Computed properties of La3Co2NiSn3 (P-62m)

This crystal was derived from La3Rh2NiSn3 (P-62m) by replacing Rh by Co.

How was it computed?
The geometry is from r2SCAN (our DFT code, 500 eV cutoff) under symmetry constraints. Values from PBEsol (our DFT code), the machine-learned potential MACE-MPA-0 and LDA (VASP) follow a separate relaxation.

Computing times, on virtual CPUs of a shared Intel Xeon server
Method | k-points | One run
r2SCAN (our DFT code) | 5×5×8 | 4 min on 1 CPU
PBEsol (our DFT code) | 5×5×8 | 96 s on 1 CPU
LDA (VASP) | 5×5×8 | not given
r2SCAN (our DFT code, second run) | 5×5×8 | 2.3 min on 1 CPU
MACE-MPA-0 | n/a | under 1 s on 1 CPU
One run is the wall time to compute the 9-atom cell from scratch, at fixed geometry with those k-points, plus any analysis of its bands, orbitals and charges, which differs between methods.

The properties listed below are for a state with no moment on Co or Ni. The density of states is a broadened average over interpolated bands, and can be 20% or more from the value at the Fermi level itself.

What does the calculation predict?
Formation energy (eV/atom): r2SCAN gives −0.438, PBEsol gives −0.537, MACE-MPA-0 gives −0.501, LDA gives −0.561
Volume per atom (Å³): r2SCAN gives 21.71, PBEsol gives 20.94, MACE-MPA-0 gives 21.76, LDA gives 20.44
Bulk modulus (GPa): r2SCAN gives 88, PBEsol gives 94, MACE-MPA-0 gives 73
Density of states at E_F (states/eV per atom): r2SCAN gives 0.64, PBEsol gives 0.67, LDA gives 0.65
Shear modulus (GPa): r2SCAN gives 42, PBEsol gives 44, MACE-MPA-0 gives 35
Debye temperature from elasticity (K): r2SCAN gives 271, PBEsol gives 277, MACE-MPA-0 gives 247
Highest phonon at Γ (cm⁻¹): PBEsol gives 194, MACE-MPA-0 gives 166

It has no band gap in r2SCAN, and the states at the Fermi level are mainly Co d and La d.

What is known of its stability?
At 0 K, PBEsol finds no imaginary vibration at the zone centre.

Where are the atoms?
Hexagonal, P-62m (No. 189), with a = 7.396 Å, c = 4.125 Å
Ni 1a (0, 0, 0)
Co 2d (1/3, 2/3, 1/2)
Sn 3g (0, 0.7539, 1/2)
La 3f (0, 0.4190, 0)